Relaxed structures: InGa6Sb7

One point defect at a time was put into InGa6Sb7: Ga vacancy (site 1 of 6); Ga vacancy (site 3 of 6); In-on-Sb antisite (site 7 of 7). The perfect cell has 28 atoms. Its lattice was held, and the atoms relaxed.

A neutral Ga vacancy (site 1 of 6) in InGa6Sb7 (P1), 28-atom cell, relaxed in r2SCAN:
27
Lattice="0.0026 -8.7613 0.0001 -9.5378 -2.1875 0.0008 4.0157 4.3795 -9.9461" pbc="T T T"
Ga 4.002 0.006 -9.915
Sb 2.823 -2.37 -9.533
Sb 2.841 2.388 -9.533
Ga -2.098 -4.448 -8.47
Ga -2.099 0.07 -8.475
Sb -3.78 -6.576 -8.273
Sb -3.512 -2.192 -8.154
Ga 1.551 -2.186 -7.196
Ga 1.585 2.214 -7.17
Sb 0.031 -4.391 -6.798
Sb 0.049 0.031 -6.836
Ga -4.56 -6.572 -5.715
Ga -4.56 -2.195 -5.696
Sb -6.069 -4.381 -5.292
Sb -6.058 -0.011 -5.277
Ga -0.972 -4.378 -4.32
Ga -0.9 -0.001 -4.322
Sb -2.458 -6.59 -4.045
Sb -2.463 -2.175 -4.033
Ga -7.16 -8.838 -2.82
Ga -7.123 -4.313 -2.822
Sb 0.98 -4.383 -2.477
Sb 0.837 -0.022 -2.292
In -3.415 -6.592 -1.36
In -3.399 -2.165 -1.353
Sb -5.184 -8.77 -1.022
Sb -5.141 -4.374 -1.011

A neutral Ga vacancy (site 1 of 6) in InGa6Sb7 (P1), 28-atom cell, relaxed in PBEsol:
27
Lattice="0.0002 -8.7347 0.0003 -9.4958 -2.1834 -0.0038 3.9941 4.3676 -9.9092" pbc="T T T"
Ga 3.937 0.006 -9.871
Sb 2.858 -2.437 -9.519
Sb 2.869 2.446 -9.513
Ga -2.106 -4.449 -8.434
Ga -2.104 0.085 -8.431
Sb -3.831 -6.559 -8.314
Sb -3.511 -2.186 -8.136
Ga 1.543 -2.184 -7.201
Ga 1.58 2.211 -7.167
Sb 0.027 -4.378 -6.777
Sb 0.055 0.029 -6.811
Ga -4.546 -6.551 -5.724
Ga -4.552 -2.189 -5.682
Sb -6.057 -4.371 -5.278
Sb -6.041 -0.011 -5.262
Ga -0.967 -4.363 -4.299
Ga -0.877 -0.003 -4.286
Sb -2.451 -6.575 -4.043
Sb -2.455 -2.165 -4.019
Ga -7.138 -8.818 -2.806
Ga -7.096 -4.288 -2.801
Sb 0.976 -4.366 -2.452
Sb 0.812 -0.018 -2.196
In -3.379 -6.574 -1.355
In -3.372 -2.157 -1.339
Sb -5.162 -8.74 -1.016
Sb -5.107 -4.367 -0.997

A neutral Ga vacancy (site 3 of 6) in InGa6Sb7 (P1), 28-atom cell, relaxed in r2SCAN:
27
Lattice="0.0026 -8.7613 0.0001 -9.5378 -2.1875 0.0008 4.0157 4.3795 -9.9461" pbc="T T T"
Sb 2.581 -2.195 -9.511
Sb 2.589 2.179 -9.503
Ga -2.007 -4.376 -8.455
Ga -1.959 0.003 -8.438
Sb -3.502 -6.581 -8.13
Sb -3.507 -2.179 -8.144
Ga 1.486 2.124 -7.05
Ga 1.518 -2.132 -7.044
Sb 0.069 -4.382 -6.75
Sb -0.073 -0.017 -6.527
Ga -4.486 -6.576 -5.632
Ga -4.477 -2.171 -5.645
Sb -5.995 -4.373 -5.259
Sb -6.027 -0.004 -5.284
Ga -1.062 -4.382 -4.316
Sb -2.285 -6.763 -4.104
Sb -2.286 -2.008 -4.109
Ga -7.155 -8.825 -2.841
Ga -7.158 -4.311 -2.831
Sb 0.745 -0.005 -2.628
Sb 0.954 -4.385 -2.525
In -3.482 -6.569 -1.551
In -3.452 -2.161 -1.536
Sb -5.183 -8.766 -1.033
Sb -5.159 -4.353 -1.047
Ga -9.499 -6.574 -0.004
Ga -9.477 -2.188 -0.025

A neutral Ga vacancy (site 3 of 6) in InGa6Sb7 (P1), 28-atom cell, relaxed in PBEsol:
27
Lattice="0.0002 -8.7347 0.0003 -9.4958 -2.1834 -0.0038 3.9941 4.3676 -9.9092" pbc="T T T"
Sb 2.548 -2.189 -9.476
Sb 2.564 2.171 -9.466
Ga -1.997 -4.362 -8.418
Ga -1.93 0.004 -8.391
Sb -3.494 -6.566 -8.115
Sb -3.493 -2.168 -8.116
Ga 1.508 -2.108 -7.002
Ga 1.466 2.106 -7.016
Sb 0.07 -4.366 -6.709
Sb -0.101 -0.017 -6.409
Ga -4.453 -6.561 -5.609
Ga -4.439 -2.159 -5.614
Sb -5.999 -0.005 -5.267
Sb -5.953 -4.359 -5.233
Ga -1.091 -4.368 -4.289
Sb -2.227 -6.81 -4.107
Sb -2.22 -1.934 -4.107
Ga -7.144 -8.818 -2.838
Ga -7.143 -4.283 -2.822
Sb 0.667 -0.007 -2.685
Sb 0.944 -4.373 -2.523
In -3.472 -6.555 -1.576
In -3.429 -2.154 -1.555
Sb -5.169 -8.747 -1.037
Sb -5.135 -4.338 -1.049
Ga -9.445 -2.184 -0.055
Ga -9.464 -6.56 -0.014

A neutral In-on-Sb antisite (site 7 of 7) in InGa6Sb7 (P1), 28-atom cell, relaxed in r2SCAN:
28
Lattice="0.0026 -8.7613 0.0001 -9.5378 -2.1875 0.0008 4.0157 4.3795 -9.9461" pbc="T T T"
Ga -5.464 -2.185 -9.925
Ga -5.458 2.182 -9.904
Sb 2.623 -2.195 -9.521
Sb 2.599 2.184 -9.523
Ga -2.016 0.038 -8.458
Ga -2.002 -4.404 -8.443
In -3.511 -6.565 -8.133
Sb -3.483 -2.187 -8.14
Ga 1.602 -2.178 -7.069
Ga 1.555 2.186 -7.076
Sb 0.089 -4.36 -6.791
Sb 0.072 -0.017 -6.801
Ga -4.578 -6.558 -5.722
Ga -4.544 -2.175 -5.694
Sb -6.022 0.01 -5.267
Sb -6.005 -4.365 -5.248
Ga -0.984 -4.389 -4.353
Ga -0.986 -0.003 -4.366
Sb -2.472 -6.582 -4.08
Sb -2.462 -2.194 -4.042
Ga -7.122 -8.764 -2.827
Ga -7.134 -4.358 -2.832
Sb 0.944 -4.379 -2.509
Sb 0.916 0.012 -2.496
In -3.488 -6.577 -1.453
In -3.532 -2.214 -1.439
Sb -5.183 -8.757 -1.018
Sb -5.205 -4.415 -1.021

A neutral In-on-Sb antisite (site 7 of 7) in InGa6Sb7 (P1), 28-atom cell, relaxed in PBEsol:
28
Lattice="0.0002 -8.7347 0.0003 -9.4958 -2.1834 -0.0038 3.9941 4.3676 -9.9092" pbc="T T T"
Ga -5.445 -2.179 -9.894
Ga -5.433 2.172 -9.867
Sb 2.607 -2.189 -9.488
Sb 2.581 2.18 -9.491
Ga -2.001 -4.396 -8.408
Ga -2.012 0.042 -8.425
In -3.498 -6.546 -8.106
Sb -3.468 -2.181 -8.117
Ga 1.596 -2.17 -7.041
Ga 1.545 2.18 -7.048
Sb 0.088 -4.344 -6.768
Sb 0.071 -0.018 -6.779
Ga -4.565 -6.539 -5.711
Ga -4.528 -2.168 -5.68
Sb -5.979 -4.352 -5.228
Sb -5.998 0.009 -5.249
Ga -0.984 -0.004 -4.351
Ga -0.985 -4.378 -4.339
Sb -2.469 -6.564 -4.071
Sb -2.455 -2.188 -4.03
Ga -7.094 -8.739 -2.819
Ga -7.109 -4.343 -2.824
Sb 0.936 -4.365 -2.501
Sb 0.906 0.015 -2.484
In -3.47 -6.559 -1.451
In -3.52 -2.21 -1.437
Sb -5.162 -8.73 -1.013
Sb -5.185 -4.408 -1.019
